Computed properties of Ti2Ni2Ga (P4/mbm)

The starting structure is a calculated one from the Open Quantum Materials Database.

How was it computed?
We optimised the atoms and lattice with plane-wave r2SCAN in our DFT code, keeping the symmetry. We then ran the hybrid HSE06 (our DFT code) on the result. For comparison we relaxed it with PBEsol (our DFT code).

Computing times, on virtual CPUs of a shared AMD EPYC server
Method | k-points | One run
r2SCAN (our DFT code) | 5×5×10 | 47 s on 1 CPU
r2SCAN (VASP) | 5×5×10 | not given
PBEsol (our DFT code) | 5×5×10 | 28 s on 1 CPU
r2SCAN+rVV10 (our DFT code) | 5×5×10 | 37 s on 1 CPU
HSE06 (our DFT code) | 5×5×10 | 75 s on 6 CPUs
HSE12s (our DFT code) | 5×5×10 | 62 s on 6 CPUs
One run is the wall time to compute the 10-atom cell from scratch, at fixed geometry with those k-points, plus any analysis of its bands, orbitals and charges, which differs between methods.

The properties listed below are for a state with no moment on Ni. HSE06 tends to make a metal's bands too wide and its moments too large, so a GGA is often nearer to measurement. The density of states is a broadened average over interpolated bands, and can be 20% or more from the value at the Fermi level itself.

What does the calculation predict?
Formation energy (eV/atom): r2SCAN gives −0.513, PBEsol gives −0.526
Volume per atom (Å³): r2SCAN gives 13.65, PBEsol gives 13.45
Bulk modulus (GPa): PBEsol gives 165
Density of states at E_F (states/eV per atom): r2SCAN gives 0.54, HSE06 gives 0.38, PBEsol gives 0.61
Shear modulus (GPa): PBEsol gives 73
Debye temperature from elasticity (K): PBEsol gives 453

It has no band gap in r2SCAN, and the states at the Fermi level are mainly Ti d and Ni d. It has none in HSE06 or HSE12s either. The machine-learned potential MACE-MPA-0 disagrees on the shear modulus, giving 52 GPa.

What is known of its stability?
At 0 K, PBEsol finds no imaginary vibration at the zone centre, though the machine-learned potential MACE-MPA-0 finds it unstable, with imaginary vibration in a supercell of 20 atoms (down to 113i cm⁻¹).

Where are the atoms?
The crystal is tetragonal (P4/mbm). Its primitive cell in extended XYZ format, in Å:
10
Lattice="6.705 0 0 0 6.705 0 0 0 3.0358" pbc="T T T"
Ti 1.145 4.498 0
Ti 5.56 2.207 0
Ti 2.207 1.145 0
Ti 4.498 5.56 0
Ni 2.494 5.847 1.518
Ni 4.211 0.858 1.518
Ni 0.858 2.494 1.518
Ni 5.847 4.211 1.518
Ga 0 0 1.518
Ga 3.353 3.353 1.518